SrCaMnF6 (Aea2)

The starting structure is that of BaSrPdF6 (Aea2), with Pd replaced by Mn, Sr replaced by Ca, and Ba replaced by Sr.

Method
VASP relaxed the atoms and the lattice in PBE+U, with PBE PAW potentials (F, Ca_pv, Mn_pv, Sr_sv), a 520 eV cutoff, Gaussian smearing of 0.05 eV, U = 3.9 eV on Mn d and 4×4×4 k-points along the computed cell's own vectors. r2SCAN was run once at that geometry, with no U, from the same starting spins. The spins are collinear and spin–orbit coupling is left out, so no moment has an orbital part. An atom's moment is the part within a sphere round it, so the atoms' moments needn't add up to the cell's. In a test, such moments on V to Ni lay typically 0.2 to 0.4 μB from measured ordered moments. In a test, a search of spin orders like the one below ended with antiparallel spins for three in four known antiferromagnets, and with parallel ones for seven in eight ferromagnets.

Computing times, on virtual CPUs of a shared Intel Xeon server
Method | k-points | Work | Runs | Total CPU time
PBE+U (VASP) | 4×4×4 | 1 cell of 18 atoms, relaxed | 5 | 3.3 h
r2SCAN (VASP) | 4×4×4 | 1 cell of 18 atoms, fixed geometry | 1 | 89 min
A total includes any relaxation, mostly from another method's geometry, and further runs for band edges, spin states, other properties or references, whose cells and meshes can differ.

The atoms moved far, or the cell changed much in shape, as it relaxed. So its bonds may not be those of the starting structure. The PBE+U formation energy is against the pure elements, each relaxed by the same method but with no U on Mn. It includes the fitted corrections of Wang et al. (2021) that the Materials Project uses: −0.462 eV for each F and −1.668 eV for each Mn. In a test on known compounds, such values lay typically 0.05 eV per atom from measured enthalpies, and over 0.18 in one case of ten. It doesn't show whether the crystal is stable against other compounds.

Results
Net spin moment of the 18-atom cell: PBE+U gives 0.00 μB, r2SCAN gives 0.00 μB
Formation energy: PBE+U gives −3.799 eV/atom
Volume: PBE+U gives 14.62 Å³ per atom

In PBE+U the state given has antiparallel spins that cancel, and a gap at the computed k-points. Its spins started with sizes of 5 μB on Mn. The crystal was first relaxed from a start with parallel spins, and one other pattern of signs was then tried at that geometry. That lay 4 meV per atom of Mn below the first state, so it was relaxed in its turn and is the one given. The first had parallel spins, with a net moment of 10.00 μB for this cell. So small a difference leaves the true order open. The relaxation kept the symmetry of the atoms and their starting spins. Any distortions of under 0.02 Å were then averaged out.

Structure
The crystal is orthorhombic (Aea2). Its 18-atom cell in POSCAR format:
SrCaMnF6
1.0
5.6223 0 0
0 2.8089 8.3302
0 -2.8089 8.3302
F Ca Mn Sr
12 2 2 2
Direct
0.7429 0.5048 0.008
0.2571 0.008 0.5048
0.2429 0.508 0.0048
0.7571 0.0048 0.508
0.6852 0.8938 0.2653
0.3148 0.2653 0.8938
0.1852 0.7653 0.3938
0.8148 0.3938 0.7653
0.2175 0.1989 0.6384
0.7825 0.6384 0.1989
0.7175 0.1384 0.6989
0.2825 0.6989 0.1384
0.5 0.3355 0.3355
0 0.8355 0.8355
0.5 0.9916 0.9916
0 0.4916 0.4916
0.5 0.6636 0.6636
0 0.1636 0.1636

Spin moments in μB, in the same order of atoms:
PBE+U: 0.00 0.00 0.00 0.00 0.02 0.02 −0.02 −0.02 −0.01 −0.01 0.01 0.01 0.00 0.00 4.68 −4.68 0.00 0.00
r2SCAN: 0.00 0.00 0.00 0.00 0.03 0.03 −0.03 −0.03 −0.02 −0.02 0.02 0.02 0.00 0.00 4.62 −4.62 0.00 0.00